Relaxed structures: In2GaP2As

Biaxial strain was applied to In2GaP2As in the (10-10) plane. Positive strain is tensile. Indices refer to the conventional cell of the ordered crystal (P3m1). The atoms and the rest of the lattice relaxed, so that the only stress is the imposed one.

In2GaP2As (P3m1), +1% biaxial strain in the (10-10) plane, relaxed in PBEsol (VASP):
{"group": "Cm", "cell": {"a": 7.049, "b": 4.141, "c": 10.208, "beta": 90.32}, "sites": [["As", "2a", 0.001, 0, 0.2355], ["Ga", "2a", 0.4998, 0.5, 0.9945], ["In", "2a", 0.1657, 0.5, 0.3355], ["In", "2a", 0.3324, 0, 0.6738], ["P", "2a", 0.1673, 0.5, 0.5852], ["P", "2a", 0.3337, 0, 0.9255]]}

In2GaP2As (P3m1), +2% biaxial strain in the (10-10) plane, relaxed in PBEsol (VASP):
{"group": "Cm", "cell": {"a": 7.0, "b": 4.182, "c": 10.309, "beta": 90.64}, "sites": [["As", "2a", 0.4982, 0.5, 0.7646], ["Ga", "2a", 0.0002, 0, 0.005], ["In", "2a", 0.1685, 0.5, 0.3259], ["In", "2a", 0.3352, 0, 0.6642], ["P", "2a", 0.1658, 0.5, 0.075], ["P", "2a", 0.3321, 0, 0.4153]]}

In2GaP2As (P3m1), +3% biaxial strain in the (10-10) plane, relaxed in PBEsol (VASP):
{"group": "Cm", "cell": {"a": 6.954, "b": 4.223, "c": 10.41, "beta": 90.95}, "sites": [["As", "2a", 0.4973, 0.5, 0.7648], ["Ga", "2a", 0.0003, 0, 0.0046], ["In", "2a", 0.1694, 0.5, 0.3257], ["In", "2a", 0.3359, 0, 0.6638], ["P", "2a", 0.1655, 0.5, 0.0755], ["P", "2a", 0.3315, 0, 0.4156]]}

In2GaP2As (P3m1), +3% biaxial strain in the (10-10) plane, other dimensions held, relaxed in PBEsol (VASP):
{"group": "Cm", "cell": {"a": 7.102, "b": 4.223, "c": 10.41, "beta": 90.0}, "sites": [["As", "2a", 0.4982, 0.5, 0.7638], ["Ga", "2a", 0.0001, 0, 0.0046], ["In", "2a", 0.1685, 0.5, 0.3266], ["In", "2a", 0.3353, 0, 0.6645], ["P", "2a", 0.166, 0.5, 0.0754], ["P", "2a", 0.3319, 0, 0.4152]]}
